CuAgB2S2Se2 (C2)

This crystal was derived from CuBSSe (I212121) by replacing 50% of the Cu by Ag in an ordered pattern.

The geometry is from r2SCAN (500 eV cutoff) under symmetry constraints. Single-point runs followed with the hybrid HSE06. Values from PBEsol follow a separate relaxation.

Computing times, on virtual CPUs of a shared AMD EPYC server
Method | k-points | One run
r2SCAN | 6×6×6 | 2 min on 1 CPU
PBEsol | 6×6×6 | 69 s on 1 CPU
r2SCAN+D4 | 6×6×6 | 63 s on 1 CPU
HSE06 | 4×4×4 | 82 s on 1 CPU
DD-RSH-CAM | 4×4×4 | 2.1 min on 1 CPU
One run is the wall time to compute the 8-atom cell from scratch, at fixed geometry with those k-points, plus any analysis of its bands, orbitals and charges, which differs between methods. One run of DD-RSH-CAM leaves out the run for its permittivity.

The formation energy's elemental references include the S8 molecule.

The crystal is monoclinic (C2). Its primitive cell in extended XYZ format, in Å:
8
Lattice="-2.6008 2.7531 4.5784 2.6008 -2.7531 4.5784 2.6247 2.7759 -4.5784" pbc="T T T"
B 2.619 1.394 1.082
B 2.607 -1.371 3.506
S 1.37 0.441 -0.046
S 1.243 -0.429 4.532
Ag 0.018 4.147 0.943
Cu 0.006 1.382 3.602
Se 1.614 2.717 2.348
Se 3.623 0.07 2.348

At 0 K, r2SCAN finds no imaginary vibration at the zone centre, though the machine-learned potential PET-OMat-S finds it unstable against strain. Its r2SCAN energy of mixing from CuBSSe and AgBSSe in the I212121 structure is +31 meV/atom.

Property | r2SCAN | HSE06 | PBEsol
Band gap (eV) | 1.96 | 2.64 | 1.55
Formation energy (eV/atom) | −0.246 | n/a | −0.201
Volume per atom (Å³) | 16.53 | n/a | 16.09
Mean static permittivity | 9.9 | n/a | 10.8
Bulk modulus (GPa) | n/a | n/a | 103
Harmonic-mean hole mass (m_e) | 0.81 | n/a | 0.73

In r2SCAN the gap is indirect; the valence edge is mainly S p, Se p and Cu d.